Relaxed structures: Cd2GeAs4

In Cd2GeAs4, one Ge atom in 4 was replaced by B, Ni or Tl. All runs used one cell of 28 atoms, in which the atoms and the lattice relaxed.

B substituting for Ge in Cd2GeAs4 (Pnma), 1 in 4, relaxed in r2SCAN:
28
Lattice="7.2061 0 0.0158 0 7.3536 0 0.0271 0 12.6666" pbc="T T T"
As 6.523 5.515 0.383
As 4.301 1.838 0.765
Ge 4.185 5.515 1.028
Cd 0.704 0.16 1.575
Cd 0.704 3.516 1.575
As 3.316 0.105 2.184
As 3.316 3.571 2.184
As 6.927 0.065 4.089
As 6.927 3.611 4.089
Cd 4.294 0.139 4.656
Cd 4.294 3.538 4.656
As 0.855 1.838 5.29
Ge 0.61 5.515 5.317
As 2.955 5.515 5.961
As 4.315 1.838 6.774
Ge 6.667 1.838 7.349
As 6.387 5.515 7.359
Cd 2.969 3.783 8.113
Cd 2.969 7.247 8.113
As 0.309 3.751 8.581
As 0.309 7.279 8.581
As 3.818 0.142 10.629
As 3.818 3.535 10.629
Cd 6.466 0.025 11.066
Cd 6.466 3.652 11.066
B 3.061 1.838 11.704
As 2.783 5.515 11.706
As 1.016 1.838 12.137

B substituting for Ge in Cd2GeAs4 (Pnma), 1 in 4, relaxed in PBEsol:
28
Lattice="7.0685 0 0.0282 0 7.3161 0 0.0485 0 12.6035" pbc="T T T"
As 6.446 5.487 0.412
As 4.275 1.829 0.72
Ge 4.104 5.487 1.056
Cd 0.66 0.212 1.572
Cd 0.66 3.446 1.572
As 3.249 0.144 2.174
As 3.249 3.514 2.174
As 6.779 0.098 4.078
As 6.779 3.561 4.078
Cd 4.173 0.219 4.644
Cd 4.173 3.439 4.644
As 0.91 1.829 5.271
Ge 0.586 5.487 5.271
As 2.948 5.487 5.873
As 4.211 1.829 6.82
Ge 6.581 1.829 7.345
As 6.216 5.487 7.323
Cd 2.972 3.847 8.078
Cd 2.972 7.127 8.078
As 0.34 3.767 8.541
As 0.34 7.207 8.541
As 3.762 0.116 10.591
As 3.762 3.542 10.591
Cd 6.382 3.67 11.019
Cd 6.382 7.305 11.019
B 3.034 1.829 11.62
As 2.688 5.487 11.692
As 1.006 1.829 12.047

B substituting for Ge in Cd2GeAs4 (Pnma), 1 in 4, relaxed in HSE06:
28
Lattice="7.2269 0 0.0135 0 7.3471 0 0.023 0 12.6759" pbc="T T T"
As 6.542 5.51 0.375
As 4.299 1.837 0.747
Ge 4.208 5.51 1.019
Cd 0.717 0.146 1.579
Cd 0.717 3.527 1.579
As 3.334 0.107 2.174
As 3.334 3.567 2.174
As 6.965 0.066 4.099
As 6.965 3.607 4.099
Cd 4.324 0.12 4.643
Cd 4.324 3.554 4.643
As 0.851 1.837 5.315
Ge 0.633 5.51 5.329
As 2.975 5.51 5.987
As 4.315 1.837 6.756
Ge 6.664 1.837 7.347
As 6.411 5.51 7.343
Cd 2.954 3.756 8.133
Cd 2.954 7.265 8.133
As 0.29 3.749 8.579
As 0.29 7.272 8.579
As 3.817 0.147 10.647
As 3.817 3.527 10.647
Cd 6.471 0.035 11.07
Cd 6.471 3.638 11.07
B 3.049 1.837 11.713
As 2.793 5.51 11.72
As 1.014 1.837 12.153

Ni substituting for Ge in Cd2GeAs4 (Pnma), 1 in 4, relaxed in r2SCAN:
28
Lattice="7.2814 0 0.0563 0 7.4757 0 0.0984 0 12.4917" pbc="T T T"
As 6.622 5.607 0.504
As 4.601 1.869 0.931
Ge 4.258 5.607 1.075
Cd 0.754 0.245 1.462
Cd 0.754 3.493 1.462
As 3.417 0.138 2.192
As 3.417 3.599 2.192
As 7.077 0.076 4.035
As 7.077 3.661 4.035
Cd 4.443 0.107 4.667
Cd 4.443 3.63 4.667
As 0.897 1.869 5.221
Ge 0.708 5.607 5.177
As 3.037 5.607 5.892
As 4.395 1.869 6.726
As 6.513 5.607 7.206
Ge 6.748 1.869 7.292
Cd 3 3.848 8.022
Cd 3 7.366 8.022
As 0.325 3.832 8.425
As 0.325 7.382 8.425
As 3.881 0.073 10.54
As 3.881 3.665 10.54
Cd 6.507 3.872 10.911
Cd 6.507 7.342 10.911
As 2.882 5.607 11.598
As 0.778 1.869 11.771
Ni 3.071 1.869 11.77

Ni substituting for Ge in Cd2GeAs4 (Pnma), 1 in 4, relaxed in PBEsol:
28
Lattice="7.1329 0 0.0769 0 7.4502 0 0.1327 0 12.3651" pbc="T T T"
As 6.557 5.588 0.554
As 4.601 1.863 0.882
Ge 4.174 5.588 1.113
Cd 0.758 0.312 1.402
Cd 0.758 3.414 1.402
As 3.37 0.188 2.188
As 3.37 3.537 2.188
As 6.953 0.109 3.983
As 6.953 3.616 3.983
Cd 4.358 0.175 4.648
Cd 4.358 3.55 4.648
Ge 0.708 5.588 5.085
As 0.97 1.863 5.17
As 3.046 5.588 5.801
As 4.284 1.863 6.737
As 6.331 5.588 7.109
Ge 6.653 1.863 7.25
Cd 2.998 3.918 7.974
Cd 2.998 7.257 7.974
As 0.347 3.859 8.336
As 0.347 7.316 8.336
As 3.779 0.076 10.49
As 3.779 3.649 10.49
Cd 6.379 3.943 10.809
Cd 6.379 7.232 10.809
As 0.731 1.863 11.55
As 2.78 5.588 11.552
Ni 3.002 1.863 11.726

Ni substituting for Ge in Cd2GeAs4 (Pnma), 1 in 4, relaxed in HSE06:
28
Lattice="7.2313 0 0.1038 0 7.4559 0 0.1787 0 12.5599" pbc="T T T"
As 6.627 5.592 0.511
As 4.674 1.864 0.962
Ge 4.267 5.592 1.114
Cd 0.784 0.247 1.45
Cd 0.784 3.48 1.45
As 3.45 0.167 2.207
As 3.45 3.561 2.207
As 7.055 0.078 4.091
As 7.055 3.65 4.091
Cd 4.416 0.126 4.731
Cd 4.416 3.602 4.731
As 0.921 1.864 5.229
Ge 0.738 5.592 5.191
As 3.063 5.592 5.924
As 4.378 1.864 6.837
As 6.497 5.592 7.272
Ge 6.737 1.864 7.357
Cd 3.043 3.843 8.116
Cd 3.043 7.341 8.116
As 0.364 3.826 8.436
As 0.364 7.357 8.436
As 3.882 0.074 10.67
As 3.882 3.654 10.67
Cd 6.512 3.872 10.975
Cd 6.512 7.312 10.975
As 0.831 1.864 11.777
As 2.909 5.592 11.764
Ni 3.087 1.864 12.001

Tl substituting for Ge in Cd2GeAs4 (Pnma), 1 in 4, relaxed in r2SCAN:
28
Lattice="7.2852 0 -0.0546 0 7.5803 0 -0.0953 0 12.7994" pbc="T T T"
As 6.592 5.685 0.432
Ge 4.206 5.685 0.964
As 4.484 1.895 1.113
Cd 0.637 0.139 1.719
Cd 0.637 3.651 1.719
As 3.326 0.063 2.221
As 3.326 3.727 2.221
As 6.942 0.069 4.151
As 6.942 3.722 4.151
Cd 4.297 0.121 4.713
Cd 4.297 3.669 4.713
As 0.766 1.895 5.415
Ge 0.551 5.685 5.405
As 2.914 5.685 5.918
As 4.287 1.895 6.792
Ge 6.645 1.895 7.401
As 6.446 5.685 7.397
Cd 2.922 3.954 7.993
Cd 2.922 7.416 7.993
As 0.291 3.855 8.646
As 0.291 7.515 8.646
As 3.959 3.982 10.411
As 3.959 7.389 10.411
Cd 6.521 3.952 11.088
Cd 6.521 7.418 11.088
Tl 2.848 1.895 11.606
As 2.778 5.685 11.636
As 0.354 1.895 12.464

Tl substituting for Ge in Cd2GeAs4 (Pnma), 1 in 4, relaxed in PBEsol:
28
Lattice="7.1385 0 -0.0333 0 7.5213 0 -0.0563 0 12.7566" pbc="T T T"
As 6.515 5.641 0.493
Ge 4.116 5.641 0.999
As 4.468 1.88 1.061
Cd 0.61 0.208 1.728
Cd 0.61 3.552 1.728
As 3.262 0.107 2.216
As 3.262 3.653 2.216
As 6.793 0.104 4.163
As 6.793 3.656 4.163
Cd 4.174 0.219 4.707
Cd 4.174 3.542 4.707
As 0.826 1.88 5.419
Ge 0.525 5.641 5.373
As 2.908 5.641 5.816
As 4.174 1.88 6.866
Ge 6.548 1.88 7.424
As 6.268 5.641 7.388
Cd 2.921 4.01 7.962
Cd 2.921 7.272 7.962
As 0.327 3.86 8.621
As 0.327 7.422 8.621
As 3.921 4.002 10.384
As 3.921 7.28 10.384
Cd 6.463 3.993 11.07
Cd 6.463 7.289 11.07
Tl 2.839 1.88 11.552
As 2.685 5.641 11.656
As 0.339 1.88 12.375

Tl substituting for Ge in Cd2GeAs4 (Pnma), 1 in 4, relaxed in HSE06:
28
Lattice="7.3064 0 -0.0417 0 7.5503 0 -0.0727 0 12.8367" pbc="T T T"
As 6.622 5.663 0.421
Ge 4.236 5.663 0.971
As 4.503 1.888 1.11
Cd 0.657 0.127 1.736
Cd 0.657 3.648 1.736
As 3.351 0.065 2.229
As 3.351 3.71 2.229
As 6.973 0.069 4.182
As 6.973 3.706 4.182
Cd 4.318 0.113 4.727
Cd 4.318 3.662 4.727
As 0.77 1.888 5.434
Ge 0.565 5.663 5.428
As 2.928 5.663 5.948
As 4.307 1.888 6.817
Ge 6.667 1.888 7.421
As 6.479 5.663 7.421
Cd 2.933 3.932 8.032
Cd 2.933 7.393 8.032
As 0.294 3.839 8.659
As 0.294 7.486 8.659
As 3.98 3.984 10.455
As 3.98 7.341 10.455
Cd 6.549 3.92 11.116
Cd 6.549 7.405 11.116
Tl 2.887 1.888 11.668
As 2.803 5.663 11.714
As 0.393 1.888 12.505
